Crystal record: LiMnPO (Pmma)

LiMnPO was built from LiMnAsO (Pmma) by replacing As by P.

Method
r2SCAN: meta-GGA DFT (VASP), gave the structure
PBEsol: plane-wave DFT (VASP), relaxed for itself
MACE-MPA-0: machine-learned potential, relaxed for itself

Computing times, on virtual CPUs of a shared Intel Xeon server
Method | k-points | One run
r2SCAN (VASP) | 6×5×5 | not given
PBEsol (VASP) | 6×5×5 | not given
HSE06 (VASP) | 3×3×3 | not given
MACE-MPA-0 | n/a | 1 s on 1 CPU
PBEsol+DMFT (w2dynamics) | 12×6×6 | 5 min on 8 CPUs
One run is the wall time to compute the 16-atom cell from scratch, at fixed geometry with those k-points, plus any analysis of its bands, orbitals and charges, which differs between methods. DMFT's k-points and times are for primitive cells, which can have fewer atoms, and one run covers its bands and all the iterations of its loop.

The formation energy's elemental references include antiferromagnetic fcc Mn and orthorhombic P. Optical values are for the mean permittivity over polarisations, from direct transitions, broadened by 0.1 eV or more, and lack excitons, local fields and phonons. They have a k-mesh of their own (8×8×8), which can leave them a few per cent off. Free electrons have Gaussian fillings of 0.2 eV here, and an assumed damping of 0.1 eV. In tests on known metals, the reflectance of orange or red light was typically 5 points off, but up to 30 in coloured ones such as copper and gold. Where d or f shells are partly filled, semilocal DFT can put their empty levels several eV too low, or make an insulator a metal, and the spectrum is then far off. Bulk LiMnPO was computed with one antiparallel order, which can lower its symmetry. At its relaxed geometry under PBEsol, the parallel order ends about 165 meV per magnetic atom higher, and no other order was tried. That test may not hold for r2SCAN, which finds much larger moments.

Structure
The crystal is orthorhombic (Pmma). Its 16-atom cell in extended XYZ format, in Å:
16
Lattice="-5.5337 0 0 0 0 -6.2175 0 -6.1431 0" pbc="T T T"
Li -1.383 0 -3.92
Li -4.15 0 -2.298
Li -1.383 -3.072 -3.92
Li -4.15 -3.072 -2.298
O -1.383 -4.607 -4.946
O -4.15 -4.607 -1.271
O -1.383 -1.536 -4.946
O -4.15 -1.536 -1.271
Mn -2.767 -4.607 0
Mn 0 -4.607 0
Mn -2.767 -1.536 0
Mn 0 -1.536 0
P -1.383 0 -1.328
P -4.15 0 -4.889
P -1.383 -3.072 -1.328
P -4.15 -3.072 -4.889

Stability
At 0 K, MACE-MPA-0 finds it unstable, with imaginary vibration at the zone centre (down to 66i cm⁻¹).

Properties
Property | r2SCAN | PBEsol | MACE-MPA-0
Formation energy (eV/atom) | −1.338 | −1.170 | n/a
Volume per atom (Å³) | 13.21 | 12.57 | 14.78
Reflectance at 589 nm (%) | 41.4 | 39.5 | n/a
Refractive index at 589 nm | 3.81 | 3.45 | n/a

It has no band gap in r2SCAN. Dynamical mean-field theory (PBEsol+DMFT in w2dynamics; U = 6.8 eV and J = 0.76 eV on Mn d; a static U of 8 eV on O p and 2 eV on P p) describes the paramagnet at 600 K. Such results depend on U and J, and some true Mott insulators stay metals. The paramagnet is a bad metal, in which d electrons of Mn scatter too strongly to form quasiparticles, so it has no mass enhancement. It has unscreened d moments of up to 3.1 μB.